Relaxed structures: Ga4AlN2P3

Films of Ga4AlN2P3 with (11-20) faces were cut to different thicknesses. Each has the bulk's composition, and bare surfaces. Indices refer to the conventional cell of the ordered crystal (R3m). The in-plane lattice was held at the bulk's, and all atoms relaxed.

Ga4AlN2P3 (R3m), relaxed in PBEsol:
{"group": "R3m", "cell": {"a": 3.588, "c": 44.253}, "sites": [["Al", "3a", 0, 0, 0.3917], ["Ga", "3a", 0, 0, 0.0034], ["Ga", "3a", 0, 0, 0.2067], ["Ga", "3a", 0, 0, 0.5962], ["Ga", "3a", 0, 0, 0.7994], ["N", "3a", 0, 0, 0.3492], ["N", "3a", 0, 0, 0.5521], ["P", "3a", 0, 0, 0.1536], ["P", "3a", 0, 0, 0.747], ["P", "3a", 0, 0, 0.9506]]}

The (11-20) surface of Ga4AlN2P3 (R3m), 3.6 Å film, relaxed in r2SCAN:
20
Lattice="14.8854 -0.0092 0 -0.8664 6.1744 0 0 0 14.7941" pbc="T T F"
P 7.755 2.074 6.116
P 1.615 3.529 6.136
P 10.4 5.011 6.081
Ga 8.467 4.115 7.012
N 13.802 1.217 7.095
Ga 5.762 1.463 7.126
Ga -0.384 2.956 7.143
N 4.224 5.9 7.063
Al 12.078 0.702 7.241
Ga 2.437 5.405 7.207
Ga 2.871 2.318 7.588
Al 11.645 3.789 7.553
N 4.657 2.812 7.731
N 13.369 4.304 7.699
Ga 5.329 4.55 7.668
Ga -0.817 6.044 7.651
Ga 8.901 1.028 7.782
P 2.048 0.442 8.658
P 10.833 1.924 8.713
P 7.322 5.162 8.678

The (11-20) surface of Ga4AlN2P3 (R3m), 3.6 Å film, relaxed in PBEsol:
20
Lattice="14.8981 -0.0001 0 -0.8633 6.154 0 0 0 14.7941" pbc="T T F"
P 7.76 2.079 6.096
P 1.618 3.522 6.126
P 10.396 5.008 6.066
Ga 8.485 4.096 7.042
N 13.811 1.226 7.091
Ga 5.779 1.454 7.132
Ga -0.378 2.953 7.148
N 4.236 5.874 7.051
Ga 2.445 5.389 7.211
Al 12.082 0.706 7.253
Al 11.65 3.783 7.542
Ga 2.876 2.312 7.583
Ga -0.81 6.029 7.646
N 4.667 2.797 7.743
N 13.379 4.303 7.703
Ga 5.348 4.531 7.662
Ga 8.917 1.019 7.752
P 2.049 0.445 8.668
P 10.828 1.931 8.728
P 7.328 5.156 8.698

The (11-20) surface of Ga4AlN2P3 (R3m), 5.4 Å film, relaxed in r2SCAN:
30
Lattice="14.8854 -0.0092 0 -0.8664 6.1744 0 0 0 16.5881" pbc="T T F"
P 7.704 2.051 6.115
P 1.767 3.324 6.139
P 10.776 4.603 6.128
Ga 8.547 4.144 6.63
Al 12.163 0.596 6.706
Ga 2.453 5.435 6.701
N 13.87 1.147 6.793
N 4.231 5.97 6.779
Ga 5.554 1.63 6.902
Ga 14.461 2.933 6.901
Ga 14.65 0.086 8.294
P 2.055 0.393 8.294
Ga 8.518 1.39 8.294
P 10.846 1.701 8.294
Ga 2.686 2.631 8.294
N 4.667 2.833 8.294
Al 11.645 3.916 8.294
N 13.547 4.121 8.294
Ga 4.994 4.916 8.294
P 7.335 5.256 8.294
Ga 5.554 1.63 9.686
Ga 14.461 2.933 9.687
N 13.87 1.147 9.795
N 4.231 5.97 9.809
Al 12.163 0.596 9.882
Ga 2.453 5.435 9.887
Ga 8.547 4.144 9.958
P 1.767 3.324 10.449
P 7.704 2.051 10.473
P 10.776 4.603 10.46

The (11-20) surface of Ga4AlN2P3 (R3m), 5.4 Å film, relaxed in PBEsol:
30
Lattice="14.8981 -0.0001 0 -0.8633 6.154 0 0 0 16.5881" pbc="T T F"
P 7.712 2.043 6.108
P 1.776 3.304 6.135
P 10.797 4.575 6.119
Ga 8.566 4.133 6.645
Al 12.165 0.595 6.719
Ga 2.457 5.418 6.711
N 13.883 1.148 6.786
N 4.244 5.95 6.769
Ga 5.562 1.632 6.909
Ga 14.481 2.933 6.907
Ga 14.655 0.09 8.294
P 2.05 0.403 8.294
Ga 8.505 1.411 8.294
P 10.837 1.712 8.294
Ga 2.687 2.642 8.294
N 4.671 2.84 8.294
Al 11.657 3.925 8.294
N 13.566 4.128 8.294
Ga 4.998 4.905 8.294
P 7.343 5.252 8.294
Ga 5.562 1.632 9.679
Ga 14.481 2.933 9.681
N 13.883 1.148 9.802
N 4.244 5.95 9.819
Al 12.165 0.595 9.869
Ga 8.566 4.133 9.943
Ga 2.457 5.418 9.877
P 7.712 2.043 10.48
P 1.776 3.304 10.454
P 10.797 4.575 10.47

The (11-20) surface of Ga4AlN2P3 (R3m), 7.2 Å film, relaxed in r2SCAN:
40
Lattice="14.8854 -0.0092 0 -0.8664 6.1744 0 0 0 18.3822" pbc="T T F"
P 10.742 4.64 6.013
P 7.712 2.022 6.055
P 1.742 3.33 6.076
Ga 8.546 4.099 6.644
Al 12.217 0.56 6.779
Ga 2.427 5.39 6.803
N 13.91 1.142 6.987
N 4.187 5.981 6.961
Ga 5.636 1.615 7.06
Ga -0.36 2.946 7.073
Ga 8.662 1.309 8.103
Ga 2.759 2.574 8.104
Al 11.631 3.888 8.095
Ga 14.677 0.023 8.337
P 10.955 1.675 8.32
N 4.703 2.805 8.293
N 13.508 4.114 8.277
Ga 4.996 4.858 8.281
P 7.32 5.221 8.265
P 2.098 0.37 8.366
Ga 14.244 3.111 10.046
P 1.665 3.458 10.016
N 13.941 1.027 10.105
Ga 5.429 1.771 10.101
P 7.753 2.133 10.117
P 10.522 4.762 10.062
N 4.27 5.892 10.089
Al 12.064 0.801 10.287
Ga 8.229 4.396 10.279
Ga 2.325 5.661 10.278
Ga 5.203 4.703 11.322
Ga -0.794 6.033 11.309
N 4.62 2.893 11.421
N 13.477 4.229 11.395
Ga 2.86 2.303 11.579
Al 11.784 3.647 11.604
Ga 8.98 1.011 11.738
P 2.175 0.243 12.307
P 7.278 5.109 12.328
P 11.175 1.553 12.369

The (11-20) surface of Ga4AlN2P3 (R3m), 7.2 Å film, relaxed in PBEsol:
40
Lattice="14.8981 -0.0001 0 -0.8633 6.154 0 0 0 18.3822" pbc="T T F"
P 7.724 2.015 6.046
P 10.754 4.619 5.996
P 1.752 3.311 6.067
Ga 8.564 4.086 6.665
Al 12.221 0.557 6.798
Ga 2.428 5.37 6.821
N 13.924 1.145 6.99
N 4.195 5.962 6.957
Ga 5.653 1.614 7.07
Ga -0.344 2.936 7.086
Ga 8.664 1.321 8.103
Ga 2.767 2.572 8.1
Al 11.643 3.888 8.086
Ga 14.681 0.029 8.349
P 10.956 1.68 8.337
N 4.712 2.803 8.299
N 13.525 4.115 8.277
Ga 4.995 4.851 8.295
P 7.322 5.214 8.271
P 2.093 0.374 8.381
Ga 14.249 3.106 10.033
P 1.662 3.451 10.002
P 10.524 4.757 10.045
N 13.956 1.038 10.105
Ga 5.427 1.774 10.087
P 7.754 2.137 10.111
N 4.28 5.88 10.083
Al 12.074 0.811 10.296
Ga 8.232 4.398 10.28
Ga 2.335 5.649 10.283
Ga 5.221 4.691 11.312
Ga -0.775 6.013 11.296
N 4.627 2.885 11.426
N 13.492 4.222 11.392
Ga 2.86 2.293 11.562
Al 11.789 3.634 11.584
Ga 8.995 1.009 11.717
P 2.184 0.234 12.315
P 7.293 5.092 12.336
P 11.185 1.542 12.386
